Relaxed structures: Hf3Mn2Ag

In Hf3Mn2Ag, every Hf atom was replaced by Sc, Nb or Ta. Each began in the structure of Hf3Mn2Ag, and the atoms and the lattice relaxed within its symmetry.

Hf3Mn2Ag (P4/mmm), relaxed in PBEsol (our DFT code):
{"group": "P4/mmm", "cell": {"a": 3.119, "c": 10.212}, "sites": [["Ag", "1d", 0.5, 0.5, 0.5], ["Hf", "1a", 0, 0, 0], ["Hf", "2g", 0, 0, 0.3008], ["Mn", "2h", 0.5, 0.5, 0.1588]]}

Hf3Mn2Ag (P4/mmm), relaxed in SG4 (VASP):
{"group": "P4/mmm", "cell": {"a": 3.123, "c": 10.194}, "sites": [["Ag", "1d", 0.5, 0.5, 0.5], ["Hf", "1a", 0, 0, 0], ["Hf", "2g", 0, 0, 0.3011], ["Mn", "2h", 0.5, 0.5, 0.1591]]}

Sc3Mn2Ag (P4/mmm), spin-polarized, unstable to distortion according to a learned potential, relaxed in r2SCAN (our DFT code) (doubtful):
{"group": "P4/mmm", "cell": {"a": 3.411, "c": 10.078}, "sites": [["Ag", "1d", 0.5, 0.5, 0.5], ["Mn", "2h", 0.5, 0.5, 0.1611], ["Sc", "1a", 0, 0, 0], ["Sc", "2g", 0, 0, 0.3281]]}

Sc3Mn2Ag (P4/mmm), spin-polarized, unstable to distortion according to a learned potential, relaxed in HSE06 (our DFT code) (doubtful):
{"group": "P4/mmm", "cell": {"a": 3.467, "c": 10.284}, "sites": [["Ag", "1d", 0.5, 0.5, 0.5], ["Mn", "2h", 0.5, 0.5, 0.1655], ["Sc", "1a", 0, 0, 0], ["Sc", "2g", 0, 0, 0.3343]]}

Nb3Mn2Ag (P4/mmm), relaxed in HSE06 (our DFT code):
{"group": "P4/mmm", "cell": {"a": 2.985, "c": 10.373}, "sites": [["Ag", "1d", 0.5, 0.5, 0.5], ["Mn", "2h", 0.5, 0.5, 0.1478], ["Nb", "1a", 0, 0, 0], ["Nb", "2g", 0, 0, 0.295]]}

Ta3Mn2Ag (P4/mmm), relaxed in SG4 (VASP):
{"group": "P4/mmm", "cell": {"a": 2.978, "c": 10.217}, "sites": [["Ag", "1d", 0.5, 0.5, 0.5], ["Mn", "2h", 0.5, 0.5, 0.1492], ["Ta", "1a", 0, 0, 0], ["Ta", "2g", 0, 0, 0.2995]]}

Ta3Mn2Ag (P4/mmm), relaxed in r2SCAN (our DFT code):
{"group": "P4/mmm", "cell": {"a": 2.991, "c": 10.291}, "sites": [["Ag", "1d", 0.5, 0.5, 0.5], ["Mn", "2h", 0.5, 0.5, 0.1491], ["Ta", "1a", 0, 0, 0], ["Ta", "2g", 0, 0, 0.2985]]}

Ta3Mn2Ag (P4/mmm), relaxed in HSE06 (our DFT code):
{"group": "P4/mmm", "cell": {"a": 3.01, "c": 10.189}, "sites": [["Ag", "1d", 0.5, 0.5, 0.5], ["Mn", "2h", 0.5, 0.5, 0.1511], ["Ta", "1a", 0, 0, 0], ["Ta", "2g", 0, 0, 0.2986]]}

Ta3Mn2Ag (P4/mmm), held on the lattice of Hf3Mn2Ag, relaxed in PBEsol (our DFT code):
{"group": "P4/mmm", "cell": {"a": 3.119, "c": 10.212}, "sites": [["Ag", "1d", 0.5, 0.5, 0.5], ["Mn", "2h", 0.5, 0.5, 0.1506], ["Ta", "1a", 0, 0, 0], ["Ta", "2g", 0, 0, 0.2981]]}

Ta3Mn2Ag (P4/mmm), held on the lattice of Hf3Mn2Ag, relaxed in r2SCAN (our DFT code):
{"group": "P4/mmm", "cell": {"a": 3.16, "c": 10.208}, "sites": [["Ag", "1d", 0.5, 0.5, 0.5], ["Mn", "2h", 0.5, 0.5, 0.1527], ["Ta", "1a", 0, 0, 0], ["Ta", "2g", 0, 0, 0.2988]]}

Ta3Mn2Ag (P4/mmm), held on the lattice of Hf3Mn2Ag, relaxed in HSE06 (our DFT code):
{"group": "P4/mmm", "cell": {"a": 3.187, "c": 10.17}, "sites": [["Ag", "1d", 0.5, 0.5, 0.5], ["Mn", "2h", 0.5, 0.5, 0.1548], ["Ta", "1a", 0, 0, 0], ["Ta", "2g", 0, 0, 0.299]]}
